Relaxed structures: AgGaTe2

The Ga and Ag atoms of AgGaTe2 were arranged in different patterns on the sites that they share. All patterns used one cell of 16 atoms with 8 of these sites, and the atoms and the lattice relaxed.

AgGaTe2 (Ima2), relaxed in r2SCAN (VASP):
{"group": "Ima2", "cell": {"a": 8.916, "b": 8.916, "c": 12.483}, "sites": [["Ag", "4a", 0, 0, 0.4956], ["Ag", "4b", 0.25, 0.7475, 0.7482], ["Ga", "4a", 0, 0, 0.0086], ["Ga", "4b", 0.25, 0.2257, 0.2489], ["Te", "4b", 0.25, 0.0009, 0.3736], ["Te", "4b", 0.25, 0.0054, 0.8758], ["Te", "8c", 0.0062, 0.2491, 0.1246]]}

AgGaTe2 (Ima2), relaxed in PBEsol (VASP):
{"group": "Ima2", "cell": {"a": 8.838, "b": 8.806, "c": 12.406}, "sites": [["Ag", "4a", 0, 0, 0.4954], ["Ag", "4b", 0.25, 0.7469, 0.7473], ["Ga", "4a", 0, 0, 0.0079], ["Ga", "4b", 0.25, 0.2283, 0.2501], ["Te", "4b", 0.25, 0.0033, 0.8746], ["Te", "4b", 0.25, 0.5016, 0.8749], ["Te", "8c", 0.0047, 0.2483, 0.6249]]}

AgGaTe2 (F-43m), relaxed in r2SCAN (VASP):
{"group": "F-43m", "cell": {"a": 12.598}, "sites": [["Ag", "16e", 0.1218, 0.1218, 0.8782], ["Ga", "16e", 0.1332, 0.1332, 0.3668], ["Te", "4a", 0, 0, 0], ["Te", "4b", 0, 0, 0.5], ["Te", "24g", 0.0023, 0.25, 0.25]]}

AgGaTe2 (F-43m), relaxed in PBEsol (VASP):
{"group": "F-43m", "cell": {"a": 12.48}, "sites": [["Ag", "16e", 0.1219, 0.1219, 0.3781], ["Ga", "16e", 0.1325, 0.1325, 0.8675], ["Te", "4a", 0, 0, 0], ["Te", "4b", 0, 0, 0.5], ["Te", "24g", 0.0001, 0.25, 0.25]]}

AgGaTe2 (R3m), relaxed in r2SCAN (VASP):
{"group": "R3m", "cell": {"a": 4.475, "c": 21.636}, "sites": [["Ag", "3a", 0, 0, 0.4942], ["Ga", "3a", 0, 0, 0.0069], ["Te", "3a", 0, 0, 0.1244], ["Te", "3a", 0, 0, 0.6245]]}

AgGaTe2 (R3m), relaxed in PBEsol (VASP):
{"group": "R3m", "cell": {"a": 4.442, "c": 21.346}, "sites": [["Ag", "3a", 0, 0, 0.4939], ["Ga", "3a", 0, 0, 0.0063], ["Te", "3a", 0, 0, 0.1261], ["Te", "3a", 0, 0, 0.6236]]}
